Relaxed structures: Hf5Nb3CN7

One point defect at a time was put into Hf5Nb3CN7: Nb vacancy (site 2 of 3); Nb vacancy (site 3 of 3); C interstitial. The perfect cell has 32 atoms. Its lattice was held, and the atoms relaxed.

Hf5Nb3CN7 (Pm), relaxed in r2SCAN:
{"group": "Pm", "cell": {"a": 5.532, "b": 3.18, "c": 10.516, "beta": 99.91}, "sites": [["C", "1a", 0.8779, 0, 0.6264], ["Hf", "1a", 0.2521, 0, 0.7544], ["Hf", "1a", 0.5032, 0, 0.5021], ["Hf", "1a", 0.7398, 0, 0.2429], ["Hf", "1a", 0.9919, 0, 0.9978], ["Hf", "1b", 0.997, 0.5, 0.5023], ["N", "1a", 0.125, 0, 0.3702], ["N", "1a", 0.3633, 0, 0.1213], ["N", "1a", 0.6222, 0, 0.8797], ["N", "1b", 0.1271, 0.5, 0.8782], ["N", "1b", 0.3701, 0.5, 0.6241], ["N", "1b", 0.6297, 0.5, 0.3747], ["N", "1b", 0.8851, 0.5, 0.1269], ["Nb", "1b", 0.2631, 0.5, 0.2464], ["Nb", "1b", 0.5037, 0.5, 0.0088], ["Nb", "1b", 0.7488, 0.5, 0.7438]]}

Hf5Nb3CN7 (Pm), relaxed in PBEsol:
{"group": "Pm", "cell": {"a": 5.49, "b": 3.158, "c": 10.464, "beta": 100.11}, "sites": [["C", "1a", 0.8753, 0, 0.6275], ["Hf", "1a", 0.2539, 0, 0.7546], ["Hf", "1a", 0.5001, 0, 0.4996], ["Hf", "1a", 0.7433, 0, 0.2449], ["Hf", "1a", 0.998, 0, 0.0002], ["Hf", "1b", 0.9978, 0.5, 0.502], ["N", "1a", 0.1229, 0, 0.3706], ["N", "1a", 0.3708, 0, 0.1226], ["N", "1a", 0.6263, 0, 0.8793], ["N", "1b", 0.1245, 0.5, 0.8772], ["N", "1b", 0.3735, 0.5, 0.625], ["N", "1b", 0.6279, 0.5, 0.3739], ["N", "1b", 0.8784, 0.5, 0.1254], ["Nb", "1b", 0.2568, 0.5, 0.2477], ["Nb", "1b", 0.5009, 0.5, 0.0029], ["Nb", "1b", 0.7496, 0.5, 0.7463]]}

A neutral Nb vacancy (site 2 of 3) in Hf5Nb3CN7 (Pm), 32-atom cell, relaxed in r2SCAN:
31
Lattice="0 -6.3608 0 5.5324 -3.1804 0.0091 -1.8271 3.1804 10.3558" pbc="T T T"
Nb 2.673 -4.771 0.034
Hf 0.054 -6.328 0.08
Hf 0.054 -3.213 0.08
N 4.509 -7.951 1.214
N 1.907 -6.45 1.183
N 1.907 -3.091 1.183
N 4.608 -4.771 1.285
Hf 3.667 -6.352 2.555
Hf 3.667 -3.189 2.555
Nb 0.888 -1.59 2.692
C -0.012 -3.126 3.882
N 2.774 -1.59 3.885
C -0.012 -0.055 3.882
N 2.854 -4.771 3.952
Hf 1.83 -6.339 5.112
Hf -0.869 -4.771 5.081
Hf 1.83 -3.202 5.112
Hf -0.919 -1.59 5.25
N 3.687 -6.381 6.526
N 0.915 -4.771 6.467
N 3.687 -3.16 6.526
N 0.951 -1.59 6.475
Hf 0.056 -3.179 7.824
Nb 2.732 -1.59 7.832
Hf 0.056 -0.001 7.824
Nb 2.695 -4.771 7.869
N -0.944 -1.59 9.046
N 1.909 -3.099 9.112
N 1.909 -0.081 9.112
N -0.943 1.59 9.064
Nb 1.004 -4.771 10.14

A neutral Nb vacancy (site 2 of 3) in Hf5Nb3CN7 (Pm), 32-atom cell, relaxed in PBEsol:
31
Lattice="0 -6.3163 0 5.4898 -3.1581 -0.0016 -1.833 3.1581 10.3023" pbc="T T T"
Nb 2.698 -4.737 0.01
Hf 0.036 -6.286 0.066
Hf 0.036 -3.188 0.066
N 4.47 -7.895 1.204
N 1.883 -6.398 1.178
N 1.883 -3.076 1.178
N 4.573 -4.737 1.275
Hf 3.628 -6.306 2.537
Hf 3.628 -3.168 2.537
Nb 0.867 -1.579 2.666
N 2.731 -1.579 3.85
N 2.815 -4.737 3.913
C -0.012 -3.11 3.851
C -0.012 -0.048 3.851
Hf 1.817 -6.293 5.097
Hf -0.878 -4.737 5.068
Hf 1.817 -3.182 5.097
Hf -0.914 -1.579 5.217
N 0.904 -4.737 6.443
N 0.941 -1.579 6.448
N 3.646 -6.333 6.482
N 3.646 -3.141 6.482
Nb 2.695 -4.737 7.79
Hf 0.027 -3.156 7.773
Nb 2.714 -1.579 7.795
Hf 0.027 -0.003 7.773
N 1.866 -3.115 9.046
N -0.936 -1.579 9.02
N 1.866 -0.043 9.046
N -0.95 1.579 9.021
Nb 0.942 -4.737 10.122

A neutral Nb vacancy (site 3 of 3) in Hf5Nb3CN7 (Pm), 32-atom cell, relaxed in r2SCAN:
31
Lattice="0 -6.3608 0 5.5324 -3.1804 0.0091 -1.8271 3.1804 10.3558" pbc="T T T"
Nb 2.79 -4.771 0.163
N 1.827 -6.438 1.238
N 1.827 -3.103 1.238
N 4.616 -7.951 1.28
N 4.664 -4.771 1.277
Hf 3.678 -6.345 2.547
Hf 3.678 -3.197 2.547
Nb 0.97 -4.771 2.62
Nb 0.855 -1.59 2.596
N 2.794 -4.771 3.927
C 0.025 -3.157 3.869
N 2.747 -1.59 3.882
C 0.025 -0.023 3.869
Hf 4.629 -7.951 5.109
Hf 1.858 -6.331 5.24
Hf 4.593 -4.771 5.224
Hf 1.858 -3.21 5.24
N 0.852 -4.771 6.448
N 3.724 -6.449 6.475
N 3.724 -3.092 6.475
N 0.916 -1.59 6.491
Hf 0.027 -3.186 7.803
Hf 0.027 0.005 7.803
Nb 2.699 -1.59 7.857
N 1.839 -3.15 9.09
N -0.805 -1.59 9.135
N 1.839 -0.03 9.09
N -0.91 1.59 9.058
Nb 1.041 -4.771 10.208
Hf 3.692 -6.333 10.303
Hf 3.692 -3.208 10.303

A neutral Nb vacancy (site 3 of 3) in Hf5Nb3CN7 (Pm), 32-atom cell, relaxed in PBEsol:
31
Lattice="0 -6.3163 0 5.4898 -3.1581 -0.0016 -1.833 3.1581 10.3023" pbc="T T T"
Nb 2.77 -4.737 0.123
N 1.815 -6.376 1.235
N 1.815 -3.098 1.235
N 4.58 -7.895 1.265
N 4.615 -4.737 1.264
Hf 3.646 -6.305 2.528
Hf 3.646 -3.169 2.528
Nb 0.94 -4.737 2.595
Nb 0.861 -1.579 2.578
C 0.02 -3.14 3.842
C 0.02 -0.018 3.842
N 2.75 -4.737 3.881
N 2.715 -1.579 3.852
Hf 4.578 -7.895 5.076
Hf 1.834 -6.29 5.207
Hf 4.551 -4.737 5.185
Hf 1.834 -3.185 5.207
N 3.677 -6.399 6.444
N 0.842 -4.737 6.419
N 3.677 -3.075 6.444
N 0.905 -1.579 6.46
Hf 0.009 -3.164 7.757
Nb 2.683 -1.579 7.794
Hf 0.009 0.006 7.757
N 1.811 -3.132 9.034
N 1.811 -0.027 9.034
N -0.919 1.579 9.014
N -0.824 -1.579 9.078
Hf 3.646 -6.291 10.247
Nb 0.995 -4.737 10.177
Hf 3.646 -3.183 10.247

A neutral C interstitial in Hf5Nb3CN7 (Pm), 32-atom cell, relaxed in r2SCAN:
33
Lattice="0 -6.3608 0 5.5324 -3.1804 0.0091 -1.8271 3.1804 10.3558" pbc="T T T"
Hf 0.117 -6.365 0.002
Hf 0.117 -3.176 0.002
Nb 2.77 -1.59 0.157
N 4.684 -7.951 1.247
N 1.907 -6.25 1.226
N 1.907 -3.291 1.226
N 4.653 -4.771 1.283
Hf 3.686 -6.39 2.497
Hf 3.686 -3.151 2.497
Nb 0.891 -4.771 2.584
Nb 0.951 -1.59 2.554
N 2.673 -4.771 3.816
C -0.016 -3.214 3.805
N 2.803 -1.59 3.847
C -0.016 0.034 3.805
Hf 4.477 -4.771 4.946
Hf 1.803 -3.14 5.125
Hf 1.803 -0.041 5.125
Hf 4.597 -1.59 5.202
N 0.377 -1.59 6.257
N 0.966 -4.771 6.437
N 3.77 -6.328 6.525
N 3.77 -3.213 6.525
C 1.619 -1.59 6.694
Nb 2.875 -4.771 7.721
Hf 0.213 -3.148 7.798
Hf 0.213 -0.033 7.798
Nb 2.936 -1.59 8.057
N 1.983 -3.322 9.119
N -0.805 -1.59 9.064
N 1.983 0.141 9.119
N -0.675 1.59 9.071
Nb 1.176 -1.59 10.197

A neutral C interstitial in Hf5Nb3CN7 (Pm), 32-atom cell, relaxed in PBEsol:
33
Lattice="0 -6.3163 0 5.4898 -3.1581 -0.0016 -1.833 3.1581 10.3023" pbc="T T T"
Nb 2.771 -1.579 0.116
N 4.64 -7.895 1.228
N 1.885 -6.234 1.23
N 1.885 -3.241 1.23
N 4.63 -4.737 1.254
Hf 3.656 -6.339 2.479
Hf 3.656 -3.135 2.479
Nb 0.928 -1.579 2.541
Nb 0.88 -4.737 2.561
N 2.632 -4.737 3.778
C -0.012 -3.183 3.775
N 2.752 -1.579 3.817
C -0.012 0.024 3.775
Hf 4.412 -4.737 4.913
Hf 1.79 -3.128 5.112
Hf 4.562 -1.579 5.146
Hf 1.79 -0.03 5.112
N 0.405 -1.579 6.147
N 0.954 -4.737 6.411
N 3.73 -6.29 6.477
N 3.73 -3.185 6.477
C 1.557 -1.579 6.733
Nb 2.841 -4.737 7.692
Hf 0.173 -3.135 7.748
Hf 0.173 -0.023 7.748
Nb 2.957 -1.579 7.968
N -0.81 -1.579 9.009
N -0.68 1.579 9.043
N 1.939 -3.26 9.07
N 1.939 0.102 9.07
Nb 1.098 -1.579 10.196
Hf -1.714 -3.156 10.294
Hf -1.714 -0.002 10.294
